Relaxed structures: Hg3S2Cl2

Hydrostatic pressure was applied to Hg3S2Cl2. The atoms and the lattice relaxed at each pressure.

Hg3S2Cl2 (I213), relaxed in PBE (our DFT code):
{"group": "I2_13", "cell": {"a": 9.202}, "sites": [["Cl", "8a", 0.2442, 0.2442, 0.2442], ["Hg", "12b", 0, 0.25, 0.9482], ["S", "8a", 0.0117, 0.4883, 0.5117]]}

Hg3S2Cl2 (I213), relaxed in AM05 (Quantum ESPRESSO):
{"group": "I2_13", "cell": {"a": 9.051}, "sites": [["Cl", "8a", 0.2434, 0.2434, 0.2434], ["Hg", "12b", 0, 0.25, 0.9485], ["S", "8a", 0.0125, 0.4875, 0.5125]]}

Hg3S2Cl2 (I213), relaxed in PBE+D3(BJ) (SIESTA):
{"group": "I2_13", "cell": {"a": 8.879}, "sites": [["Cl", "8a", 0.2255, 0.2255, 0.2255], ["Hg", "12b", 0, 0.25, 0.9368], ["S", "8a", 0.0258, 0.4742, 0.5258]]}

Hg3S2Cl2 (I213), at 1 GPa, relaxed in PBE (our DFT code):
{"group": "I2_13", "cell": {"a": 9.085}, "sites": [["Cl", "8a", 0.2429, 0.2429, 0.2429], ["Hg", "12b", 0, 0.25, 0.9461], ["S", "8a", 0.0147, 0.4853, 0.5147]]}

Hg3S2Cl2 (I213), at 1 GPa, relaxed in r2SCAN (our DFT code):
{"group": "I2_13", "cell": {"a": 8.95}, "sites": [["Cl", "8a", 0.2379, 0.2379, 0.2379], ["Hg", "12b", 0, 0.25, 0.9465], ["S", "8a", 0.0175, 0.4825, 0.5175]]}

Hg3S2Cl2 (I213), at 1 GPa, relaxed in PBE+D3(BJ) (SIESTA):
{"group": "I2_13", "cell": {"a": 8.785}, "sites": [["Cl", "8a", 0.2225, 0.2225, 0.2225], ["Hg", "12b", 0, 0.25, 0.9338], ["S", "8a", 0.0287, 0.4713, 0.5287]]}

Hg3S2Cl2 (I213), at 2 GPa, relaxed in PBE (our DFT code):
{"group": "I2_13", "cell": {"a": 8.985}, "sites": [["Cl", "8a", 0.2411, 0.2411, 0.2411], ["Hg", "12b", 0, 0.25, 0.9445], ["S", "8a", 0.0174, 0.4826, 0.5174]]}

Hg3S2Cl2 (I213), at 2 GPa, relaxed in r2SCAN (our DFT code):
{"group": "I2_13", "cell": {"a": 8.863}, "sites": [["Cl", "8a", 0.2362, 0.2362, 0.2362], ["Hg", "12b", 0, 0.25, 0.9445], ["S", "8a", 0.02, 0.48, 0.52]]}

Hg3S2Cl2 (I213), at 2 GPa, relaxed in PBE+D3(BJ) (SIESTA):
{"group": "I2_13", "cell": {"a": 8.702}, "sites": [["Cl", "8a", 0.2195, 0.2195, 0.2195], ["Hg", "12b", 0, 0.25, 0.9309], ["S", "8a", 0.0314, 0.4686, 0.5314]]}

Hg3S2Cl2 (I213), at 4 GPa, relaxed in PBE (our DFT code):
{"group": "I2_13", "cell": {"a": 8.819}, "sites": [["Cl", "8a", 0.2369, 0.2369, 0.2369], ["Hg", "12b", 0, 0.25, 0.9416], ["S", "8a", 0.0222, 0.4778, 0.5222]]}

Hg3S2Cl2 (I213), at 4 GPa, relaxed in AM05 (Quantum ESPRESSO):
{"group": "I2_13", "cell": {"a": 8.689}, "sites": [["Cl", "8a", 0.2359, 0.2359, 0.2359], ["Hg", "12b", 0, 0.25, 0.9418], ["S", "8a", 0.0229, 0.4771, 0.5229]]}

Hg3S2Cl2 (I213), at 4 GPa, relaxed in r2SCAN (our DFT code):
{"group": "I2_13", "cell": {"a": 8.715}, "sites": [["Cl", "8a", 0.2321, 0.2321, 0.2321], ["Hg", "12b", 0, 0.25, 0.9405], ["S", "8a", 0.0245, 0.4755, 0.5245]]}

Hg3S2Cl2 (I213), at 4 GPa, relaxed in PBE+D3(BJ) (SIESTA):
{"group": "I2_13", "cell": {"a": 8.544}, "sites": [["Cl", "8a", 0.2123, 0.2123, 0.2123], ["Hg", "12b", 0, 0.25, 0.9225], ["S", "8a", 0.0369, 0.4631, 0.5369]]}
